Relaxed structures: Ga3Al3Sb2PAs3

Films of Ga3Al3Sb2PAs3 with (010) faces were cut to different thicknesses. Each has the bulk's composition, and bare surfaces. Indices refer to the conventional cell of the ordered crystal (Cm). On the hexagonal axes of the simpler crystal in which Sb and P aren't told apart, (010) is of the type {11-20}. The in-plane lattice was held at the bulk's, and all atoms relaxed.

Ga3Al3Sb2PAs3 (Cm), relaxed in HSE06 (VASP):
{"group": "Cm", "cell": {"a": 7.091, "b": 12.292, "c": 7.093, "beta": 109.37}, "sites": [["Al", "2a", 0.1697, 0.5, 0.0111], ["Al", "4b", 0.1612, 0.1675, 0.9816], ["As", "2a", 0.2923, 0, 0.8752], ["As", "4b", 0.2919, 0.3372, 0.8762], ["Ga", "2a", 0.1472, 0, 0.5053], ["Ga", "4b", 0.1798, 0.3471, 0.5087], ["P", "2a", 0.2922, 0.5, 0.3751], ["Sb", "4b", 0.2914, 0.1684, 0.3751]]}

Ga3Al3Sb2PAs3 (Cm), relaxed in r2SCAN (VASP):
{"group": "Cm", "cell": {"a": 7.088, "b": 12.288, "c": 7.091, "beta": 109.36}, "sites": [["Al", "2a", 0.1695, 0.5, 0.0112], ["Al", "4b", 0.161, 0.1675, 0.981], ["As", "2a", 0.2922, 0, 0.8751], ["As", "4b", 0.2918, 0.3373, 0.8763], ["Ga", "2a", 0.1472, 0, 0.5053], ["Ga", "4b", 0.18, 0.3472, 0.509], ["P", "2a", 0.2923, 0.5, 0.3754], ["Sb", "4b", 0.2916, 0.1685, 0.3753]]}

The (010) surface of Ga3Al3Sb2PAs3 (Cm), 6.1 Å film, relaxed in HSE06 (VASP):
12
Lattice="7.0931 -0.0017 0 -2.3507 6.6902 0 0 0 17.1405" pbc="T T F"
Sb 1.234 4.161 6.151
As 5.899 0.837 6.404
Al -1.066 3.183 6.962
Ga 1.36 6.645 6.991
Al 6.962 0.166 8.57
P 2.209 0.943 8.57
Ga 2.219 3.382 8.57
As 4.572 4.314 8.57
Ga 1.36 6.645 10.15
Al -1.066 3.183 10.179
As 5.899 0.837 10.736
Sb 1.234 4.161 10.989

The (010) surface of Ga3Al3Sb2PAs3 (Cm), 6.1 Å film, relaxed in PBEsol (VASP):
12
Lattice="7.0804 0.0001 0 -2.3448 6.6785 0 0 0 17.1405" pbc="T T F"
Sb 1.246 4.158 6.149
As 5.89 0.822 6.387
Al -1.053 3.169 6.978
Ga 1.362 6.634 7.009
Al 6.932 0.183 8.57
P 2.194 0.95 8.57
Ga 2.202 3.385 8.57
As 4.552 4.317 8.57
Ga 1.362 6.634 10.132
Al -1.053 3.169 10.163
As 5.89 0.822 10.753
Sb 1.246 4.158 10.992

The (010) surface of Ga3Al3Sb2PAs3 (Cm), 6.1 Å film, relaxed in r2SCAN (VASP):
12
Lattice="7.0915 -0.0008 0 -2.3493 6.6876 0 0 0 17.1405" pbc="T T F"
Sb 1.236 4.164 6.147
As 5.895 0.833 6.406
Al -1.068 3.177 6.956
Ga 1.36 6.645 6.993
Al 6.962 0.166 8.57
P 2.207 0.946 8.57
Ga 2.221 3.386 8.57
As 4.576 4.313 8.57
Ga 1.36 6.645 10.148
Al -1.068 3.177 10.184
As 5.895 0.833 10.734
Sb 1.236 4.164 10.993

The (010) surface of Ga3Al3Sb2PAs3 (Cm), 12.3 Å film, relaxed in HSE06 (VASP):
24
Lattice="7.0931 -0.0017 0 -2.3507 6.6902 0 0 0 23.2774" pbc="T T F"
Sb 1.264 4.136 6.092
As 5.947 0.811 6.458
Al -0.947 3.131 7.095
Ga 1.449 6.555 7.084
Ga 2.353 3.289 8.389
Al -0.016 0.085 8.52
P 2.284 0.894 8.553
As 4.643 4.257 8.627
Ga 3.496 0.147 10.486
As 5.853 0.891 10.549
Sb 1.126 4.212 10.561
Al 5.714 3.36 10.669
Al 6.889 0.015 12.608
Sb 2.301 0.867 12.716
As 4.678 4.236 12.729
Ga 2.321 3.493 12.792
As 5.818 0.912 14.651
P 1.109 4.239 14.724
Al -1.191 3.43 14.757
Ga 1.177 6.634 14.888
Ga 2.624 3.21 16.193
Al -2.123 6.476 16.183
As 4.772 4.156 16.82
Sb 2.44 0.791 17.186

The (010) surface of Ga3Al3Sb2PAs3 (Cm), 12.3 Å film, relaxed in PBEsol (VASP):
24
Lattice="7.0804 0.0001 0 -2.3448 6.6785 0 0 0 23.2774" pbc="T T F"
Sb 1.277 4.135 6.106
As 5.937 0.802 6.444
Al -0.927 3.115 7.131
Ga 1.459 6.54 7.119
Ga 2.344 3.283 8.399
Al -0.017 0.089 8.517
P 2.278 0.899 8.556
As 4.624 4.257 8.634
Ga 3.486 0.148 10.478
As 5.836 0.892 10.538
Sb 1.124 4.204 10.565
Al 5.694 3.358 10.676
Al 6.866 0.019 12.601
Sb 2.297 0.865 12.712
As 4.663 4.231 12.739
Ga 2.314 3.487 12.799
As 5.796 0.918 14.643
P 1.105 4.238 14.721
Al -1.189 3.428 14.761
Ga 1.172 6.623 14.879
Al -2.1 6.455 16.146
Ga 2.632 3.201 16.158
As 4.765 4.141 16.833
Sb 2.45 0.796 17.172

The (010) surface of Ga3Al3Sb2PAs3 (Cm), 12.3 Å film, relaxed in r2SCAN (VASP):
24
Lattice="7.0915 -0.0008 0 -2.3493 6.6876 0 0 0 23.2774" pbc="T T F"
Sb 1.271 4.141 6.093
As 5.944 0.809 6.458
Al -0.952 3.129 7.082
Ga 1.449 6.56 7.082
Ga 2.351 3.29 8.395
Al -0.014 0.082 8.52
P 2.285 0.897 8.549
As 4.643 4.254 8.62
Ga 3.498 0.146 10.478
As 5.852 0.888 10.549
Sb 1.127 4.21 10.567
Al 5.708 3.355 10.667
Al 6.883 0.012 12.61
Sb 2.302 0.867 12.71
As 4.678 4.232 12.729
Ga 2.324 3.489 12.799
As 5.818 0.91 14.657
P 1.11 4.241 14.728
Al -1.189 3.425 14.757
Ga 1.177 6.634 14.882
Ga 2.623 3.216 16.196
Al -2.126 6.473 16.196
As 4.769 4.152 16.819
Sb 2.445 0.797 17.184

The (010) surface of Ga3Al3Sb2PAs3 (Cm), 18.4 Å film, relaxed in HSE06 (VASP):
36
Lattice="7.0931 -0.0017 0 -2.3507 6.6902 0 0 0 29.4142" pbc="T T F"
Sb 1.288 4.12 6.084
As 5.98 0.798 6.473
Al -0.921 3.121 7.103
Ga 1.475 6.54 7.066
Ga 2.374 3.276 8.384
Al 0.01 0.07 8.539
P 2.309 0.881 8.524
As 4.665 4.242 8.638
Ga 3.531 0.126 10.437
As 5.882 0.87 10.579
Sb 1.153 4.195 10.56
Al 5.742 3.341 10.675
Sb 2.315 0.858 12.635
As 4.686 4.219 12.732
Al 4.569 6.685 12.655
Ga 2.34 3.463 12.798
As 5.865 0.875 14.707
Al -1.153 3.396 14.707
P 1.142 4.209 14.707
Ga 1.237 6.587 14.707
Ga 2.34 3.463 16.616
As 4.686 4.219 16.682
Sb 2.315 0.858 16.779
Al 4.569 6.685 16.759
Al 5.742 3.341 18.739
As 5.882 0.87 18.835
Sb 1.153 4.195 18.854
Ga 3.531 0.126 18.977
As 4.665 4.242 20.777
Al 0.01 0.07 20.875
P 2.309 0.881 20.89
Ga 2.374 3.276 21.03
Al -0.921 3.121 22.311
Ga 1.475 6.54 22.348
As 5.98 0.798 22.941
Sb 1.288 4.12 23.331

The (010) surface of Ga3Al3Sb2PAs3 (Cm), 18.4 Å film, relaxed in PBEsol (VASP):
36
Lattice="7.0804 0.0001 0 -2.3448 6.6785 0 0 0 29.4142" pbc="T T F"
Sb 1.301 4.118 6.093
As 5.974 0.789 6.467
Al -0.899 3.107 7.141
Ga 1.488 6.523 7.103
Ga 2.363 3.272 8.393
Al 0.011 0.075 8.544
P 2.305 0.886 8.531
As 4.645 4.241 8.647
Ga 3.525 0.128 10.431
As 5.869 0.87 10.579
Sb 1.151 4.191 10.565
Al 5.723 3.339 10.683
Sb 2.312 0.857 12.635
As 4.67 4.212 12.741
Al 4.556 6.674 12.655
Ga 2.332 3.458 12.803
As 5.85 0.877 14.707
Al -1.146 3.391 14.707
P 1.142 4.206 14.707
Ga 1.236 6.575 14.707
Ga 2.332 3.458 16.611
As 4.67 4.212 16.673
Sb 2.312 0.857 16.78
Al 4.556 6.674 16.759
Al 5.723 3.339 18.732
As 5.869 0.87 18.836
Sb 1.151 4.191 18.849
Ga 3.525 0.128 18.983
As 4.645 4.241 20.767
Al 0.011 0.075 20.87
P 2.305 0.886 20.883
Ga 2.363 3.272 21.022
Al -0.899 3.107 22.274
Ga 1.488 6.523 22.311
As 5.974 0.789 22.947
Sb 1.301 4.118 23.321

The (010) surface of Ga3Al3Sb2PAs3 (Cm), 18.4 Å film, relaxed in r2SCAN (VASP):
36
Lattice="7.0915 -0.0008 0 -2.3493 6.6876 0 0 0 29.4142" pbc="T T F"
Sb 1.294 4.119 6.078
As 5.975 0.792 6.47
Al -0.924 3.115 7.089
Ga 1.474 6.537 7.063
Ga 2.373 3.274 8.385
Al 0.01 0.066 8.536
P 2.308 0.881 8.519
As 4.666 4.237 8.629
Ga 3.529 0.129 10.432
As 5.88 0.868 10.576
Sb 1.154 4.198 10.56
Al 5.737 3.338 10.672
Sb 2.316 0.864 12.634
As 4.687 4.219 12.732
Al 4.566 6.683 12.653
Ga 2.342 3.468 12.8
As 5.867 0.878 14.707
Al -1.15 3.398 14.707
P 1.145 4.215 14.707
Ga 1.242 6.591 14.707
Ga 2.342 3.468 16.614
As 4.687 4.219 16.682
Sb 2.316 0.864 16.78
Al 4.566 6.683 16.761
Al 5.737 3.338 18.742
As 5.88 0.868 18.838
Sb 1.154 4.198 18.854
Ga 3.529 0.129 18.983
As 4.666 4.237 20.785
Al 0.01 0.066 20.878
P 2.308 0.881 20.895
Ga 2.373 3.274 21.029
Al -0.924 3.115 22.325
Ga 1.474 6.537 22.352
As 5.975 0.792 22.945
Sb 1.294 4.119 23.336
